Crystal record: KBi2NbO6 (R3)

This crystal was derived from LiSc2NbO6 (R3) by replacing Li by K, then replacing Sc by Bi.

r2SCAN: meta-GGA DFT (VASP), gave the structure
HSE06: hybrid DFT (VASP), at the r2SCAN geometry
PBEsol: plane-wave DFT (VASP), relaxed for itself

Computing times, on virtual CPUs of a shared Intel Xeon server
Method | k-points | One run
r2SCAN (VASP) | 6×6×6 | 2.6 min on 4 CPUs
PBEsol (VASP) | 6×6×6 | 2.6 min on 2 CPUs
LAK (VASP) | 6×6×6 | 9.2 min on 1 CPU
TASK (VASP) | 6×6×6 | 5.3 min on 2 CPUs
DD-PBE0 (VASP) | 4×4×4 | 10 min on 16 CPUs
HSE06 (VASP) | 3×3×3 | 3.3 min on 12 CPUs
HSE06+BSE (VASP) | 5×5×5 | 19 min on 16 CPUs
One run is the wall time to compute the 10-atom cell from scratch, at fixed geometry with those k-points, plus any analysis of its bands, orbitals and charges, which differs between methods. One run of DD-PBE0 (VASP) leaves out the run for its permittivity. Semilocal runs correct the energies, forces and stresses of HSE06 (VASP) for a coarse k-mesh, and a single run's time leaves them out. The time of a method with +BSE in its name includes its semilocal bands and screening, but not the run whose gap it borrows.

Spin-orbit coupling is left out of the properties listed below, though the crystal holds Bi. Optical values are for the mean permittivity over polarisations, from direct transitions, broadened by 0.1 eV or more, and lack excitons, local fields and phonons. They have a k-mesh of their own (10×10×10), which can leave them a few per cent off. For HSE06 they come from the transitions of r2SCAN, all moved by the difference between the direct gaps, which can jump by a few tenths of an eV where that gap changes its k-point or its bands. The onset of absorption is not the band gap. In tests on known crystals, it was typically 23% too low in PBEsol and 8% too low in r2SCAN, but 9% too high with the hybrid HSE06. In tests on transparent crystals, the index at 589 nm was typically 11% too high in PBEsol and 6% too high in r2SCAN, and 3 or 4% off with the hybrid HSE06. The HSE06 k-mesh is coarse, which can put its gap about 0.05 eV off.

The crystal is trigonal (R3). Its primitive cell in POSCAR format:
KBi2NbO6
1.0
2.9894 1.7259 5.1236
-2.9894 1.7259 5.1236
0 -3.4519 5.1236
K O Bi Nb
1 6 2 1
Direct
0.994 0.994 0.994
0.5659 0.7953 0.2319
0.7953 0.2319 0.5659
0.2319 0.5659 0.7953
0.4285 0.0958 0.5982
0.0958 0.5982 0.4285
0.5982 0.4285 0.0958
0.7653 0.7653 0.7653
0.2692 0.2692 0.2692
0.4761 0.4761 0.4761

K has 6 O at 2.60 to 2.84 Å; Nb has 6 O at 1.89 to 2.19 Å; Bi has 6 O at 2.22 to 2.56 Å.

Property | r2SCAN | HSE06 | PBEsol
Band gap (eV) | 3.44 | 4.17 | 2.96
Formation energy (eV/atom) | −1.988 | n/a | −1.900
Volume per atom (Å³) | 15.86 | n/a | 15.65
Onset of strong absorption (10 per μm), in eV | 3.57 | 4.31 | 3.14
Reflectance at 589 nm (%) | 17.9 | 15.7 | 21.2
Refractive index at 589 nm | 2.46 | 2.31 | 2.71

In r2SCAN the gap is indirect; the valence edge is mainly O p; the conduction edge is mainly Nb d and Bi p. Excitons were added by the Bethe-Salpeter equation (HSE06+BSE, in VASP), on PBEsol bands moved rigidly to the gap of HSE06. In tests, such excitons' binding energies lay up to 35% above those of published calculations. The ions are held still. In a polar crystal their screening weakens the real binding, at times severalfold if it is well under 1 eV. The equation's k-mesh and limited bands can put its refractive index 5% off, or 10% near the absorption edge. HSE06's gap is often 1 to 3 eV too narrow in a wide-gap crystal, and about 1 eV in a thin film, which puts the excitons too low by as much, and an index up to 15% too high. In HSE06+BSE, the lowest direct exciton's binding energy is 0.48 eV, the lowest bright exciton's energy is 3.79 eV, the onset of strong absorption is 3.67 eV and the mean refractive index at 589 nm is 2.58. The binding energy counts from the smallest direct gap, and that exciton is dark or weak.

At 0 K, the machine-learned potential MACE-MPA-0 finds no imaginary vibration in a supercell of 80 atoms.